Relaxed structures: RuAuGe2

Films of RuAuGe2 with (100) faces were cut to different thicknesses. Each has the bulk's composition, and bare surfaces. Indices refer to the conventional cell of the ordered crystal (Pmn21). The in-plane lattice was held at the bulk's, and all atoms relaxed.

The (100) surface of RuAuGe2 (Pmn21), 3.7 Å film, relaxed in PBEsol (GPAW):
8
Lattice="5.6088 0 0 0 6.2948 0 0 0 14.8337" pbc="T T F"
Ge 0 0 6.098
Ge 2.804 3.148 6.098
Au 1.402 1.574 7.417
Ru 4.207 1.574 7.416
Ru 1.402 4.721 7.417
Au 4.207 4.721 7.417
Ge 2.805 0 8.735
Ge 0 3.147 8.735

The (100) surface of RuAuGe2 (Pmn21), 5.5 Å film, relaxed in PBEsol (GPAW):
12
Lattice="5.6088 0 0 0 6.2948 0 0 0 16.6675" pbc="T T F"
Ge 5.29 0.468 6.452
Au 4.316 4.449 6.46
Ge 2.451 2.822 6.691
Ru 1.437 4.989 6.813
Au 1.299 1.155 8.334
Ru 4.11 1.793 8.334
Ge 0.239 3.552 8.334
Ge 3.166 5.813 8.334
Ru 1.437 4.989 9.854
Ge 2.451 2.822 9.977
Ge 5.29 0.468 10.215
Au 4.316 4.449 10.207

The (100) surface of RuAuGe2 (Pmn21), 7.3 Å film, relaxed in PBEsol (GPAW):
16
Lattice="5.6088 0 0 0 6.2948 0 0 0 18.5012" pbc="T T F"
Au 4.367 4.641 6.046
Ge 5.458 0.547 6.552
Ru 1.488 4.984 6.831
Ge 2.712 2.927 6.892
Ge 0.214 3.533 8.158
Ge 3.263 5.737 8.257
Ru 4.222 1.719 8.363
Au 1.407 1.09 8.482
Au 4.201 4.238 10.019
Ru 1.387 4.866 10.138
Ge 2.345 2.59 10.244
Ge 5.395 0.386 10.343
Ge 2.896 6.075 11.609
Ru 4.121 1.837 11.67
Ge 0.151 3.695 11.949
Au 1.242 1.493 12.455
